Relaxed structures: PtAg

Films of PtAg with (11-20) faces were cut to different thicknesses. Each has the bulk's composition, and bare surfaces. The in-plane lattice was held at the bulk's, and all atoms relaxed.

The (11-20) surface of PtAg (P-6m2), 4.2 Å film, relaxed in PBE (VASP):
6
Lattice="4.8143 0 0 0 4.8668 0 0 0 15.8099" pbc="T T F"
Ag 2.407 2.516 6.454
Pt 0 3.962 6.64
Ag 2.407 0.098 7.905
Pt 0 1.547 7.905
Pt 0 3.962 9.17
Ag 2.407 2.516 9.355

The (11-20) surface of PtAg (P-6m2), 5.6 Å film, relaxed in PBE (VASP):
8
Lattice="4.8143 0 0 0 4.8668 0 0 0 17.2148" pbc="T T F"
Ag 2.407 2.519 6.412
Pt 0 3.956 6.805
Pt 0 1.549 7.712
Ag 2.407 0.088 7.838
Ag 2.407 2.522 9.376
Pt 0 3.983 9.503
Pt 0 1.522 10.41
Ag 2.407 0.085 10.802

The (11-20) surface of PtAg (P-6m2), 7.0 Å film, relaxed in PBE (VASP):
10
Lattice="4.8143 0 0 0 4.8668 0 0 0 18.6197" pbc="T T F"
Ag 2.407 2.5 6.416
Pt 0 3.966 6.731
Ag 2.407 0.076 7.776
Pt 0 1.567 7.886
Ag 2.407 2.467 9.31
Pt 0 4.026 9.31
Pt 0 1.567 10.734
Ag 2.407 0.076 10.843
Pt 0 3.966 11.888
Ag 2.407 2.5 12.204

The (11-20) surface of PtAg (P-6m2), 8.4 Å film, relaxed in PBE (VASP):
12
Lattice="4.8143 0 0 0 4.8668 0 0 0 20.0246" pbc="T T F"
Ag 2.407 2.502 6.371
Pt 0 3.933 6.765
Ag 2.407 0.081 7.733
Pt 0 1.556 7.932
Ag 2.407 2.484 9.277
Pt 0 4.045 9.366
Ag 2.407 0.05 10.748
Pt 0 1.612 10.659
Pt 0 3.989 12.092
Ag 2.407 2.514 12.292
Pt 0 1.499 13.26
Ag 2.407 0.069 13.653
